Crystal record: Y4RuCu3 (P4/mmm)

The starting structure is a calculated one from the Alexandria database (agm005920349).

r2SCAN: meta-GGA DFT (our DFT code), gave the structure
HSE06: hybrid DFT (our DFT code), relaxed for itself
PBEsol: plane-wave DFT (our DFT code), relaxed for itself

Computing times, on virtual CPUs of a shared AMD EPYC server
Method | k-points | One run
r2SCAN (our DFT code) | 11×11×3 | 64 s on 1 CPU
PBEsol (our DFT code) | 11×11×3 | 36 s on 1 CPU
r2SCAN-L (VASP) | 11×11×3 | not given
r2SCAN+rVV10 (our DFT code) | 11×11×3 | 78 s on 2 CPUs
HSE06 (our DFT code) | 9×9×3 | 34 s on 6 CPUs
PBEsol+DMFT (w2dynamics) | 10×10×2 | not given
One run is the wall time to compute the 8-atom cell from scratch, at fixed geometry with those k-points, plus any analysis of its bands, orbitals and charges, which differs between methods. DMFT's k-points and times are for primitive cells, which can have fewer atoms, and one run covers its bands and all the iterations of its loop.

The resistivity is only the part that phonons cause in a perfect, ordered crystal, by the Boltzmann equation with harmonic phonons and no thermal expansion. In tests, half of 74 compounds measured 1.1 to 2 times r2SCAN's value, or 1.2 to 2.1 times PBEsol's, in part from their defects. A quarter measured more, carbides often several times as much, and a few about a third less than was computed. The mean over directions is the inverse of the mean conductivity, and is near a polycrystal's value. HSE06 tends to make a metal's bands too wide and its moments too large, so a GGA is often nearer to measurement.

Property | r2SCAN | HSE06 | PBEsol
Formation energy (eV/atom) | −0.285 | −0.325 | −0.251
Volume per atom (Å³) | 20.47 | 20.86 | 19.80
Resistivity from phonons at 300 K (mean over directions), in μΩ cm | 22.9 | n/a | 21.5
Bulk modulus (GPa) | n/a | n/a | 86

It has no band gap in r2SCAN. It has none in HSE06 either. Dynamical mean-field theory (PBEsol+DMFT in w2dynamics; U = 4.7 eV and J = 0.62 eV on Ru d) describes the paramagnet at 600 K. Such results depend on U and J. The paramagnet is a Fermi liquid. It has a mass enhancement of 1.0 and no large unscreened d moment.

At 0 K, r2SCAN finds no imaginary vibration in a supercell of 256 atoms.

data_Y4RuCu3
_symmetry_space_group_name_H-M 'P4/mmm'
_symmetry_Int_Tables_number 123
_cell_length_a 3.437
_cell_length_b 3.437
_cell_length_c 13.862
_cell_angle_alpha 90
_cell_angle_beta 90
_cell_angle_gamma 90
loop_
_atom_site_label
_atom_site_fract_x
_atom_site_fract_y
_atom_site_fract_z
Cu1 0.5 0.5 0.5
Cu2 0.5 0.5 0.2492
Y1 0 0 0.1196
Y2 0 0 0.3731
Ru1 0.5 0.5 0